Relaxed structures: InAl2P3

In InAl2P3, every P atom was replaced by As or Sb. Each began in the structure of InAl2P3, and the atoms and the lattice relaxed within its symmetry.

InAl2P3 (I-4m2), relaxed in TPSS (VASP):
{"group": "I-4m2", "cell": {"a": 3.981, "c": 16.94}, "sites": [["Al", "4e", 0, 0, 0.171], ["In", "2b", 0, 0, 0.5], ["P", "2c", 0, 0.5, 0.25], ["P", "4f", 0, 0.5, 0.5935]]}

InAl2P3 (I-4m2), relaxed in HSE06 (VASP):
{"group": "I-4m2", "cell": {"a": 3.963, "c": 16.851}, "sites": [["Al", "4e", 0, 0, 0.1707], ["In", "2b", 0, 0, 0.5], ["P", "2c", 0, 0.5, 0.25], ["P", "4f", 0, 0.5, 0.5928]]}

InAl2As3 (I-4m2), relaxed in TPSS (VASP):
{"group": "I-4m2", "cell": {"a": 4.134, "c": 17.584}, "sites": [["Al", "4e", 0, 0, 0.1707], ["As", "2c", 0, 0.5, 0.25], ["As", "4f", 0, 0.5, 0.5929], ["In", "2b", 0, 0, 0.5]]}

InAl2As3 (I-4m2), relaxed in HSE06 (VASP):
{"group": "I-4m2", "cell": {"a": 4.108, "c": 17.469}, "sites": [["Al", "4e", 0, 0, 0.1705], ["As", "2c", 0, 0.5, 0.25], ["As", "4f", 0, 0.5, 0.5923], ["In", "2b", 0, 0, 0.5]]}

InAl2Sb3 (I-4m2), relaxed in TPSS (VASP):
{"group": "I-4m2", "cell": {"a": 4.478, "c": 18.992}, "sites": [["Al", "4e", 0, 0, 0.1699], ["In", "2b", 0, 0, 0.5], ["Sb", "2c", 0, 0.5, 0.25], ["Sb", "4f", 0, 0.5, 0.5908]]}

InAl2Sb3 (I-4m2), relaxed in HSE06 (VASP):
{"group": "I-4m2", "cell": {"a": 4.446, "c": 18.897}, "sites": [["Al", "4e", 0, 0, 0.1697], ["In", "2b", 0, 0, 0.5], ["Sb", "2c", 0, 0.5, 0.25], ["Sb", "4f", 0, 0.5, 0.5904]]}

InAl2As3 (I-4m2), held on the lattice of InAl2P3, relaxed in r2SCAN (VASP):
{"group": "I-4m2", "cell": {"a": 3.965, "c": 16.859}, "sites": [["Al", "4e", 0, 0, 0.1707], ["As", "2c", 0, 0.5, 0.25], ["As", "4f", 0, 0.5, 0.593], ["In", "2b", 0, 0, 0.5]]}

InAl2As3 (I-4m2), held on the lattice of InAl2P3, relaxed in PBEsol (Quantum ESPRESSO):
{"group": "I-4m2", "cell": {"a": 3.958, "c": 16.796}, "sites": [["Al", "4e", 0, 0, 0.1707], ["As", "2c", 0, 0.5, 0.25], ["As", "4f", 0, 0.5, 0.5927], ["In", "2b", 0, 0, 0.5]]}

InAl2As3 (I-4m2), held on the lattice of InAl2P3, relaxed in TPSS (VASP):
{"group": "I-4m2", "cell": {"a": 3.981, "c": 16.94}, "sites": [["Al", "4e", 0, 0, 0.1709], ["As", "2c", 0, 0.5, 0.25], ["As", "4f", 0, 0.5, 0.5933], ["In", "2b", 0, 0, 0.5]]}

InAl2As3 (I-4m2), held on the lattice of InAl2P3, relaxed in HSE06 (VASP):
{"group": "I-4m2", "cell": {"a": 3.963, "c": 16.851}, "sites": [["Al", "4e", 0, 0, 0.1707], ["As", "2c", 0, 0.5, 0.25], ["As", "4f", 0, 0.5, 0.5928], ["In", "2b", 0, 0, 0.5]]}
